Relaxed structures: Ba2NbMoO6

Hydrostatic pressure was applied to Ba2NbMoO6. The atoms and the lattice relaxed at each pressure.

Ba2NbMoO6 (Fm-3m), at 5 GPa, spin-polarized, not the ground state, relaxed in PBEsol (Quantum ESPRESSO):
{"group": "Fm-3m", "cell": {"a": 8.021}, "sites": [["Ba", "8c", 0.25, 0.25, 0.25], ["Mo", "4b", 0, 0, 0.5], ["Nb", "4a", 0, 0, 0], ["O", "24e", 0, 0, 0.2507]]}

Ba2NbMoO6 (Fm-3m), at 5 GPa, spin-polarized, not the ground state, relaxed in r2SCAN (VASP) (doubtful):
{"group": "Fm-3m", "cell": {"a": 8.131}, "sites": [["Ba", "8c", 0.25, 0.25, 0.25], ["Mo", "4b", 0, 0, 0.5], ["Nb", "4a", 0, 0, 0], ["O", "24e", 0, 0, 0.245]]}

Ba2NbMoO6 (Fm-3m), at 5 GPa, spin-polarized, not the ground state, relaxed in MS-PBEl (VASP) (doubtful):
{"group": "Fm-3m", "cell": {"a": 8.143}, "sites": [["Ba", "8c", 0.25, 0.25, 0.25], ["Mo", "4b", 0, 0, 0.5], ["Nb", "4a", 0, 0, 0], ["O", "24e", 0, 0, 0.2462]]}

Ba2NbMoO6 (Fm-3m), at 10 GPa, spin-polarized, not the ground state, relaxed in PBEsol (Quantum ESPRESSO):
{"group": "Fm-3m", "cell": {"a": 7.961}, "sites": [["Ba", "8c", 0.25, 0.25, 0.25], ["Mo", "4b", 0, 0, 0.5], ["Nb", "4a", 0, 0, 0], ["O", "24e", 0, 0, 0.2508]]}

Ba2NbMoO6 (Fm-3m), at 20 GPa, spin-polarized, not the ground state, relaxed in PBEsol (Quantum ESPRESSO):
{"group": "Fm-3m", "cell": {"a": 7.858}, "sites": [["Ba", "8c", 0.25, 0.25, 0.25], ["Mo", "4b", 0, 0, 0.5], ["Nb", "4a", 0, 0, 0], ["O", "24e", 0, 0, 0.251]]}

Ba2NbMoO6 (Fm-3m), at 20 GPa, spin-polarized, not the ground state, relaxed in MS-PBEl (VASP):
{"group": "Fm-3m", "cell": {"a": 7.925}, "sites": [["Ba", "8c", 0.25, 0.25, 0.25], ["Mo", "4b", 0, 0, 0.5], ["Nb", "4a", 0, 0, 0], ["O", "24e", 0, 0, 0.2501]]}
